Cu7GeO8 (Cm)

Cu7GeO8 was modelled from Sn7GeO8 (Cm; itself made from SnO by substitution) by replacing Sn by Pb, then replacing Pb by Cu.

How was it computed?
rev-vdW-DF2: plane-wave DFT (VASP), gave the structure
r2SCAN: meta-GGA DFT (VASP), at the rev-vdW-DF2 geometry

Computing times, on virtual CPUs of a shared server
Method | k-points | One run
rev-vdW-DF2 (VASP) | 10×10×2 | 2.5 min on 16 CPUs
r2SCAN (VASP) | 10×10×2 | 12 min on 16 CPUs
One run is the wall time to compute the 16-atom cell from scratch, at fixed geometry with those k-points, plus any analysis of its bands, orbitals and charges, which differs between methods.

An atom moved by 1.2 Å as the cell relaxed, so its bonds may not be those that it was built with. The cell's proportions changed by 60% as it relaxed. The density of states is a broadened average over interpolated bands, and can be 20% or more from the value at the Fermi level itself.

Where are the atoms?
Monoclinic, Cm (No. 8), with a = 5.607 Å, b = 3.821 Å, c = 16.752 Å, β = 99.3°
O 2a (0.517, 0, 0.9890), 2a (0.555, 0, 0.2489), 2a (0.026, 0, 0.1143), 2a (0.995, 0, 0.3474), 2a (0.274, 0, 0.5155), 2a (0.380, 0, 0.7479), 2a (0.793, 0, 0.6315), 2a (0.884, 0, 0.8690)
Ge 2a (0.651, 0, 0.3632)
Cu 2a (0.921, 0, 0.9921), 2a (0.003, 0, 0.2288), 2a (0.585, 0, 0.1121), 2a (0.695, 0, 0.5071), 2a (0.811, 0, 0.7502), 2a (0.348, 0, 0.6302), 2a (0.478, 0, 0.8697)

What does the calculation predict?
Property | Method and value
Formation energy (eV/atom) | rev-vdW-DF2 gives −0.657
Volume per atom (Å³) | rev-vdW-DF2 gives 11.07
Density of states within 0.4 eV of E_F (states/eV per atom) | rev-vdW-DF2 gives 0.58, r2SCAN gives 0.52

It has no band gap in rev-vdW-DF2, and the states at the Fermi level are mainly Cu d and O p.